Relaxed structures from a DFT study of As on P's site in AlP (F-43m)

They can include metastable forms and reference structures, such as a clean host or a free molecule. Learned potentials proposed many of the starting structures, and made any amorphous part.

A periodic cell (Al27AsP26), relaxed in r2SCAN:
54
Lattice="-8.2175 0 8.2175 0 8.2175 8.2175 -8.2175 8.2175 0" pbc="T T T"
Al -2.739 2.739 0
Al -5.475 5.477 0
Al -2.739 0.001 2.738
Al -5.476 2.739 2.74
Al -8.214 5.475 2.738
Al -0.03 2.774 2.771
Al -5.441 8.184 2.773
P -4.106 4.111 4.107
P -6.849 6.843 4.116
P -9.593 9.588 4.116
Al -5.476 0.001 5.475
Al -8.214 2.739 5.475
Al -10.955 5.478 5.478
Al -5.475 5.479 5.477
Al -8.214 8.219 5.481
Al -10.954 10.957 5.478
Al -5.476 10.956 5.48
P -6.849 4.121 6.838
P -9.585 6.851 6.847
P -4.106 6.85 6.847
P -12.315 9.588 6.838
P -6.845 9.591 6.849
P -9.584 12.33 6.846
Al -5.442 2.774 8.183
Al -8.214 5.482 8.217
Al -10.951 8.218 8.217
Al -5.475 8.217 8.216
Al -0.031 8.185 8.183
Al -8.216 10.958 8.216
Al -10.954 13.695 8.217
P -9.593 4.121 9.582
P -12.315 6.842 9.584
P -6.845 6.852 9.587
As -15.062 9.589 9.586
P -9.583 9.59 9.586
P -4.108 9.59 9.586
P -12.314 12.337 9.59
P -6.845 12.328 9.585
P -9.593 15.06 9.589
Al -10.954 5.479 10.957
Al -5.476 5.48 10.956
Al -8.216 8.217 10.956
Al -10.951 10.955 10.956
P -9.584 6.851 12.325
P -12.315 9.593 12.334
P -6.846 9.589 12.324
P -15.059 12.337 12.334
P -9.585 12.329 12.326
P -12.324 15.068 12.325
Al -10.953 8.217 13.695
Al -16.432 13.696 13.695
P -9.592 9.593 15.056
P -12.324 12.329 15.065
P -15.06 15.06 15.056

A periodic cell (Al27AsP26, charge +2), relaxed in r2SCAN:
54
Lattice="-8.2175 0 8.2175 0 8.2175 8.2175 -8.2175 8.2175 0" pbc="T T T"
Al -5.603 8.35 2.799
Al -3.03 5.773 2.943
Al -8.218 10.96 3.217
P -4.096 4.07 4.062
P -6.912 6.898 4.083
P -9.626 9.482 4.266
Al -5.469 5.54 5.383
Al -10.935 5.457 5.53
Al -10.962 10.965 5.531
Al -8.225 13.698 5.53
Al -8.214 8.146 5.621
Al -5.408 10.95 5.619
P -6.815 4.144 6.684
P -4.111 6.848 6.8
P -12.342 9.59 6.859
P -6.83 9.57 6.907
P -9.589 12.329 6.867
P -9.587 6.765 6.979
Al -5.428 2.887 8.096
Al -0.149 8.161 8.09
Al -8.072 5.412 8.213
Al -2.754 5.491 8.199
Al -10.952 8.247 8.235
Al -5.452 8.181 8.233
Al -2.682 10.805 8.209
Al -8.219 10.951 8.234
Al -5.509 13.688 8.232
P -9.029 3.534 9.428
As -15.357 9.873 9.36
P -6.813 6.818 9.617
P -12.463 6.984 9.567
P -4.085 9.548 9.612
P -9.595 9.599 9.599
P -6.862 12.334 9.59
P -12.331 12.36 9.575
P -9.619 15.073 9.573
Al -8.2 8.225 10.914
Al -5.493 10.934 10.906
Al -10.963 10.988 10.934
Al -8.245 13.703 10.931
Al -13.658 13.7 10.995
Al -10.961 16.4 10.99
P -9.552 6.837 12.292
P -6.831 9.571 12.291
P -12.366 9.653 12.305
P -9.607 12.353 12.307
P -12.305 15.05 12.386
P -14.956 12.365 12.483
Al -11.017 8.205 13.608
Al -8.217 10.952 13.6
Al -5.482 8.224 13.691
P -9.621 9.556 14.905
P -15.066 15.085 15.074
P -12.242 12.325 15.194

A periodic cell (Al64AsP63), relaxed in r2SCAN:
128
Lattice="-10.9567 0 10.9567 0 10.9567 10.9567 -10.9567 10.9567 0" pbc="T T T"
Al -2.74 2.739 0.001
Al -5.479 5.478 -0.001
Al -8.218 8.217 0.001
Al -2.739 0 2.739
Al -5.478 2.739 2.739
Al -8.217 5.479 2.74
Al -2.747 5.486 2.74
Al -10.956 8.217 2.739
Al -5.47 8.21 2.74
Al -0.035 2.772 2.773
Al -8.184 10.922 2.773
P -4.109 4.111 4.11
P -6.846 6.848 4.11
P -9.585 9.574 4.122
P -12.34 12.329 4.123
Al -5.479 -0.001 5.478
Al -8.217 2.739 5.479
Al -2.747 2.74 5.487
Al -10.958 5.478 5.478
Al -5.478 5.477 5.479
Al 0 5.486 5.486
Al -13.696 8.217 5.479
Al -8.216 8.209 5.487
Al -2.739 8.217 5.479
Al -10.956 10.957 5.478
Al -5.471 10.956 5.486
Al -8.218 13.695 5.479
P -6.847 4.11 6.848
P -9.592 6.85 6.848
P -4.109 6.848 6.848
P -12.326 9.589 6.847
P -6.847 9.587 6.849
P -15.065 12.323 6.848
P -9.588 12.327 6.847
P -12.327 15.068 6.848
Al -8.217 0 8.217
Al -10.956 2.739 8.217
Al -5.47 2.74 8.21
Al -13.696 5.478 8.218
Al -8.217 5.487 8.209
Al -2.739 5.479 8.218
Al -16.435 8.217 8.217
Al -10.958 8.218 8.218
Al -5.478 8.217 8.218
Al 0 8.209 8.21
Al -13.695 10.955 8.218
Al -8.217 10.956 8.217
Al -2.747 10.956 8.21
Al -10.957 13.696 8.217
Al -5.479 13.696 8.219
Al -8.217 16.434 8.219
P -9.585 4.123 9.574
P -12.326 6.848 9.588
P -6.847 6.849 9.586
P -15.066 9.588 9.587
P -9.587 9.588 9.587
P -4.108 9.586 9.586
P -17.791 12.329 9.574
P -12.327 12.328 9.587
P -6.848 12.326 9.588
P -15.065 15.068 9.586
P -9.588 15.066 9.588
P -12.327 17.805 9.587
Al -8.184 2.772 10.922
Al -0.034 10.922 10.922
Al -10.956 5.478 10.957
Al -5.471 5.486 10.957
Al -13.695 8.218 10.956
Al -8.217 8.217 10.957
Al -2.747 8.209 10.957
Al -16.435 10.957 10.957
Al -10.957 10.957 10.957
Al -5.477 10.956 10.956
Al -13.697 13.696 10.957
Al -8.217 13.695 10.957
Al -10.957 16.435 10.957
P -12.34 4.122 12.328
P -15.065 6.85 12.322
P -9.587 6.847 12.326
P -17.792 9.575 12.328
P -12.326 9.588 12.327
P -6.848 9.588 12.326
As -20.545 12.327 12.326
P -15.067 12.327 12.326
P -9.587 12.327 12.327
P -4.108 12.327 12.326
P -17.793 15.078 12.324
P -12.326 15.066 12.326
P -6.848 15.067 12.327
P -15.065 17.806 12.332
P -9.588 17.806 12.326
P -12.339 20.532 12.325
Al -8.217 5.478 13.696
Al -10.956 8.217 13.696
Al -5.479 8.218 13.697
Al -13.696 10.956 13.696
Al -8.217 10.956 13.696
Al -16.435 13.695 13.695
Al -10.957 13.695 13.696
Al -13.695 16.434 13.697
P -12.327 6.85 15.067
P -15.065 9.587 15.067
P -9.588 9.588 15.066
P -17.793 12.325 15.077
P -12.326 12.326 15.066
P -6.848 12.328 15.065
P -20.546 15.078 15.078
P -15.065 15.065 15.065
P -9.587 15.067 15.065
P -17.804 17.805 15.066
P -12.327 17.806 15.065
P -15.066 20.545 15.065
Al -8.216 8.218 16.434
Al -10.957 10.956 16.437
Al -13.695 13.696 16.435
Al -16.435 16.433 16.435
P -12.327 9.587 17.805
P -15.065 12.332 17.805
P -9.587 12.327 17.805
P -17.805 15.065 17.805
P -12.326 15.067 17.805
P -20.539 17.806 17.805
P -15.066 17.805 17.804
P -17.805 20.545 17.805
P -12.339 12.326 20.532
P -15.066 15.067 20.544
P -17.805 17.806 20.544
P -20.545 20.532 20.531

A periodic cell (Al27AsP26), relaxed in HSE06:
54
Lattice="-8.2175 0 8.2175 0 8.2175 8.2175 -8.2175 8.2175 0" pbc="T T T"
Al -2.739 2.739 0
Al -5.475 5.477 0
Al -2.739 0.001 2.738
Al -5.476 2.739 2.74
Al -8.214 5.475 2.738
Al -0.03 2.774 2.771
Al -5.441 8.184 2.773
P -4.106 4.111 4.107
P -6.849 6.843 4.116
P -9.593 9.588 4.116
Al -5.476 0.001 5.475
Al -8.214 2.739 5.475
Al -10.955 5.478 5.478
Al -5.475 5.479 5.477
Al -8.214 8.219 5.481
Al -10.954 10.957 5.478
Al -5.476 10.956 5.48
P -6.849 4.121 6.838
P -9.585 6.851 6.847
P -4.106 6.85 6.847
P -12.315 9.588 6.838
P -6.845 9.591 6.849
P -9.584 12.33 6.846
Al -5.442 2.774 8.183
Al -8.214 5.482 8.217
Al -10.951 8.218 8.217
Al -5.475 8.217 8.216
Al -0.031 8.185 8.183
Al -8.216 10.958 8.216
Al -10.954 13.695 8.217
P -9.593 4.121 9.582
P -12.315 6.842 9.584
P -6.845 6.852 9.587
As -15.062 9.589 9.586
P -9.583 9.59 9.586
P -4.108 9.59 9.586
P -12.314 12.337 9.59
P -6.845 12.328 9.585
P -9.593 15.06 9.589
Al -10.954 5.479 10.957
Al -5.476 5.48 10.956
Al -8.216 8.217 10.956
Al -10.951 10.955 10.956
P -9.584 6.851 12.325
P -12.315 9.593 12.334
P -6.846 9.589 12.324
P -15.059 12.337 12.334
P -9.585 12.329 12.326
P -12.324 15.068 12.325
Al -10.953 8.217 13.695
Al -16.432 13.696 13.695
P -9.592 9.593 15.056
P -12.324 12.329 15.065
P -15.06 15.06 15.056

A periodic cell (Al27AsP26, charge +2), relaxed in HSE06:
54
Lattice="-8.2175 0 8.2175 0 8.2175 8.2175 -8.2175 8.2175 0" pbc="T T T"
Al -5.645 8.391 2.801
Al -3.08 5.823 2.971
Al -8.217 10.956 3.261
P -4.091 4.065 4.061
P -6.918 6.909 4.082
P -9.64 9.465 4.281
Al -5.455 5.549 5.371
Al -10.932 5.455 5.525
Al -10.963 10.96 5.541
Al -8.219 13.699 5.537
Al -8.219 8.138 5.637
Al -5.398 10.954 5.633
P -6.797 4.151 6.663
P -4.109 6.851 6.809
P -12.339 9.577 6.859
P -6.835 9.578 6.903
P -9.59 12.334 6.869
P -9.587 6.742 6.994
Al -5.416 2.892 8.081
Al -0.158 8.143 8.076
Al -8.049 5.387 8.209
Al -2.755 5.489 8.207
Al -10.948 8.242 8.24
Al -5.457 8.189 8.23
Al -2.661 10.786 8.205
Al -8.222 10.954 8.232
Al -5.505 13.683 8.235
As -15.411 9.921 9.304
P -8.96 3.463 9.428
P -6.818 6.822 9.612
P -12.505 7.024 9.574
P -9.599 9.605 9.596
P -4.088 9.556 9.608
P -6.866 12.337 9.589
P -12.33 12.357 9.581
P -9.619 15.069 9.58
Al -8.204 8.23 10.906
Al -5.497 10.939 10.903
Al -10.962 10.985 10.938
Al -8.244 13.701 10.935
Al -13.66 13.704 10.986
Al -10.966 16.402 10.983
P -9.544 6.834 12.287
P -6.828 9.567 12.287
P -12.376 9.655 12.305
P -9.601 12.346 12.311
P -12.302 15.046 12.378
P -14.938 12.374 12.494
Al -11.02 8.193 13.598
Al -8.209 10.946 13.602
Al -5.477 8.218 13.683
P -9.625 9.541 14.888
P -15.053 15.082 15.072
P -12.221 12.328 15.206

A periodic cell (Al27AsP26), relaxed in DD-RSH-CAM:
54
Lattice="-8.2175 0 8.2175 0 8.2175 8.2175 -8.2175 8.2175 0" pbc="T T T"
Al -2.739 2.739 0
Al -5.475 5.477 0
Al -2.739 0.001 2.738
Al -5.476 2.739 2.74
Al -8.214 5.475 2.738
Al -0.03 2.774 2.771
Al -5.441 8.184 2.773
P -4.106 4.111 4.107
P -6.849 6.843 4.116
P -9.593 9.588 4.116
Al -5.476 0.001 5.475
Al -8.214 2.739 5.475
Al -10.955 5.478 5.478
Al -5.475 5.479 5.477
Al -8.214 8.219 5.481
Al -10.954 10.957 5.478
Al -5.476 10.956 5.48
P -6.849 4.121 6.838
P -9.585 6.851 6.847
P -4.106 6.85 6.847
P -12.315 9.588 6.838
P -6.845 9.591 6.849
P -9.584 12.33 6.846
Al -5.442 2.774 8.183
Al -8.214 5.482 8.217
Al -10.951 8.218 8.217
Al -5.475 8.217 8.216
Al -0.031 8.185 8.183
Al -8.216 10.958 8.216
Al -10.954 13.695 8.217
P -9.593 4.121 9.582
P -12.315 6.842 9.584
P -6.845 6.852 9.587
As -15.062 9.589 9.586
P -9.583 9.59 9.586
P -4.108 9.59 9.586
P -12.314 12.337 9.59
P -6.845 12.328 9.585
P -9.593 15.06 9.589
Al -10.954 5.479 10.957
Al -5.476 5.48 10.956
Al -8.216 8.217 10.956
Al -10.951 10.955 10.956
P -9.584 6.851 12.325
P -12.315 9.593 12.334
P -6.846 9.589 12.324
P -15.059 12.337 12.334
P -9.585 12.329 12.326
P -12.324 15.068 12.325
Al -10.953 8.217 13.695
Al -16.432 13.696 13.695
P -9.592 9.593 15.056
P -12.324 12.329 15.065
P -15.06 15.06 15.056

A periodic cell (Al27AsP26, charge +2), relaxed in DD-RSH-CAM:
54
Lattice="-8.2175 0 8.2175 0 8.2175 8.2175 -8.2175 8.2175 0" pbc="T T T"
Al -5.643 8.389 2.8
Al -3.074 5.818 2.967
Al -8.219 10.958 3.26
P -4.091 4.064 4.061
P -6.918 6.908 4.082
P -9.64 9.464 4.281
Al -5.456 5.549 5.371
Al -10.931 5.455 5.525
Al -10.963 10.959 5.541
Al -8.218 13.698 5.536
Al -8.217 8.137 5.636
Al -5.398 10.951 5.631
P -6.798 4.152 6.664
P -4.109 6.851 6.809
P -12.339 9.578 6.859
P -6.835 9.577 6.904
P -9.59 12.334 6.869
P -9.587 6.744 6.993
Al -5.416 2.893 8.081
Al -0.158 8.143 8.076
Al -8.051 5.388 8.211
Al -2.754 5.489 8.206
Al -10.948 8.241 8.24
Al -5.457 8.188 8.23
Al -2.663 10.788 8.206
Al -8.222 10.954 8.232
Al -5.505 13.683 8.235
As -15.408 9.919 9.306
P -8.97 3.473 9.433
P -6.818 6.823 9.613
P -12.503 7.022 9.572
P -9.598 9.605 9.596
P -4.088 9.556 9.609
P -6.866 12.337 9.589
P -12.329 12.358 9.581
P -9.619 15.068 9.58
Al -8.204 8.229 10.907
Al -5.497 10.939 10.903
Al -10.962 10.985 10.938
Al -8.244 13.701 10.935
Al -13.66 13.703 10.986
Al -10.966 16.401 10.983
P -9.543 6.834 12.288
P -6.829 9.568 12.288
P -12.374 9.655 12.304
P -9.602 12.346 12.311
P -12.302 15.046 12.378
P -14.937 12.374 12.494
Al -11.02 8.194 13.598
Al -8.21 10.946 13.603
Al -5.477 8.219 13.683
P -9.626 9.543 14.89
P -15.053 15.082 15.072
P -12.222 12.328 15.204
